Crystal record: Ag2Hf2NbPO10 (C2)

Ag2Hf2NbPO10 was derived from AgHfVO5 (C2/c) by replacing V by P, then replacing 50% of the P by Nb in an ordered pattern.

Our DFT code relaxed the cell in r2SCAN, with our DFT code's soft PAW datasets, plane waves to 500 eV, Gaussian smearing of 0.02 eV. That geometry also served for the hybrid HSE06 (our DFT code). A copy was also relaxed with PBEsol (our DFT code).

Computing times, on virtual CPUs of a shared AMD EPYC server
Method | k-points | One run
r2SCAN (our DFT code) | 5×5×4 | 3.1 min on 1 CPU
PBEsol (our DFT code) | 5×5×4 | 81 s on 1 CPU
r2SCAN+D3(BJ) (our DFT code) | 5×5×4 | 3.6 min on 2 CPUs
TM (VASP) | 5×5×4 | not given
HSE06 (our DFT code) | 3×3×2 | 2.1 min on 1 CPU
DD-r2SCANH+SOC (our DFT code) | 3×3×2 | 7.5 min on 6 CPUs
One run is the wall time to compute the 16-atom cell from scratch, at fixed geometry with those k-points, plus any analysis of its bands, orbitals and charges, which differs between methods. One run of DD-r2SCANH+SOC (our DFT code) leaves out the run for its permittivity.

The formation energy's elemental references include orthorhombic P.

data_Ag2Hf2NbPO10
_symmetry_space_group_name_H-M 'C2'
_symmetry_Int_Tables_number 5
_cell_length_a 7.344
_cell_length_b 8.905
_cell_length_c 7.703
_cell_angle_alpha 90
_cell_angle_beta 115.66
_cell_angle_gamma 90
loop_
_atom_site_label
_atom_site_fract_x
_atom_site_fract_y
_atom_site_fract_z
O1 0 0.0696 0.5
O2 0 0.9321 0
O3 0.0675 0.2283 0.8753
O4 0.0755 0.7883 0.3487
O5 0.1745 0.4333 0.13
O6 0.291 0.0458 0.3438
Nb1 0 0.6675 0.5
P1 0 0.3288 0
Ag1 0 0.3204 0.5
Ag2 0 0.6806 0
Hf1 0.016 0.0049 0.7615

At 0 K, r2SCAN finds it unstable, with imaginary vibration at the zone centre (down to 58i cm⁻¹).

Property | r2SCAN | HSE06 | PBEsol
Band gap (eV) | 2.97 | 4.17 | 2.43
Formation energy (eV/atom) | −2.575 | n/a | −2.374
Volume per atom (Å³) | 14.19 | n/a | 14.42
Harmonic-mean electron mass (m_e) | 0.514 | n/a | 0.523
Mean electronic permittivity | 3.81 | n/a | 4.14

In r2SCAN the valence edge is mainly Ag d and O p. The hybrid DD-r2SCANH+SOC in our DFT code disagrees on the band gap, giving 5.27 eV.